Relaxed structures: Bi2O3

In Bi2O3, every Bi atom was replaced by Sb or La. Each began in the structure of Bi2O3, and the atoms and the lattice relaxed within its symmetry.

Bi2O3 (P-3m1), unstable to distortion according to a learned potential, relaxed in r2SCAN (our DFT code):
{"group": "P-3m1", "cell": {"a": 3.861, "c": 5.934}, "sites": [["Bi", "2d", "1/3", "2/3", 0.2443], ["O", "1a", 0, 0, 0], ["O", "2d", "1/3", "2/3", 0.6311]]}

Bi2O3 (P-3m1), unstable to distortion according to a learned potential, relaxed in RPBE (Quantum ESPRESSO):
{"group": "P-3m1", "cell": {"a": 3.91, "c": 6.109}, "sites": [["Bi", "2d", "1/3", "2/3", 0.246], ["O", "1a", 0, 0, 0], ["O", "2d", "1/3", "2/3", 0.6312]]}

Bi2O3 (P-3m1), unstable to distortion according to a learned potential, relaxed in r2SCAN+D3(BJ) (our DFT code):
{"group": "P-3m1", "cell": {"a": 3.851, "c": 5.896}, "sites": [["Bi", "2d", "1/3", "2/3", 0.2434], ["O", "1a", 0, 0, 0], ["O", "2d", "1/3", "2/3", 0.6315]]}

Bi2O3 (P-3m1), unstable to distortion according to a learned potential, relaxed in PBE (SIESTA):
{"group": "P-3m1", "cell": {"a": 3.912, "c": 6.095}, "sites": [["Bi", "2d", "1/3", "2/3", 0.2427], ["O", "1a", 0, 0, 0], ["O", "2d", "1/3", "2/3", 0.6324]]}

Sb2O3 (P-3m1), unstable to distortion according to a learned potential, relaxed in r2SCAN (our DFT code) (doubtful):
{"group": "P-3m1", "cell": {"a": 3.807, "c": 5.624}, "sites": [["O", "1a", 0, 0, 0], ["O", "2d", "1/3", "2/3", 0.626], ["Sb", "2d", "1/3", "2/3", 0.2438]]}

Sb2O3 (P-3m1), unstable to distortion according to a learned potential, relaxed in PBEsol (our DFT code):
{"group": "P-3m1", "cell": {"a": 3.785, "c": 5.617}, "sites": [["O", "1a", 0, 0, 0], ["O", "2d", "1/3", "2/3", 0.6284], ["Sb", "2d", "1/3", "2/3", 0.241]]}

Sb2O3 (P-3m1), unstable to distortion according to a learned potential, relaxed in RPBE (Quantum ESPRESSO):
{"group": "P-3m1", "cell": {"a": 3.847, "c": 5.816}, "sites": [["O", "1a", 0, 0, 0], ["O", "2d", "1/3", "2/3", 0.6269], ["Sb", "2d", "1/3", "2/3", 0.2451]]}

Sb2O3 (P-3m1), unstable to distortion according to a learned potential, relaxed in r2SCAN+D3(BJ) (our DFT code):
{"group": "P-3m1", "cell": {"a": 3.797, "c": 5.587}, "sites": [["O", "1a", 0, 0, 0], ["O", "2d", "1/3", "2/3", 0.6266], ["Sb", "2d", "1/3", "2/3", 0.2427]]}

Sb2O3 (P-3m1), unstable to distortion according to a learned potential, relaxed in PBE (SIESTA):
{"group": "P-3m1", "cell": {"a": 3.835, "c": 5.838}, "sites": [["O", "1a", 0, 0, 0], ["O", "2d", "1/3", "2/3", 0.629], ["Sb", "2d", "1/3", "2/3", 0.2416]]}

La2O3 (P-3m1), relaxed in RPBE (Quantum ESPRESSO):
{"group": "P-3m1", "cell": {"a": 3.964, "c": 6.287}, "sites": [["La", "2d", "1/3", "2/3", 0.2488], ["O", "1a", 0, 0, 0], ["O", "2d", "1/3", "2/3", 0.645]]}

La2O3 (P-3m1), relaxed in PBE (SIESTA):
{"group": "P-3m1", "cell": {"a": 3.956, "c": 6.179}, "sites": [["La", "2d", "1/3", "2/3", 0.2469], ["O", "1a", 0, 0, 0], ["O", "2d", "1/3", "2/3", 0.6452]]}
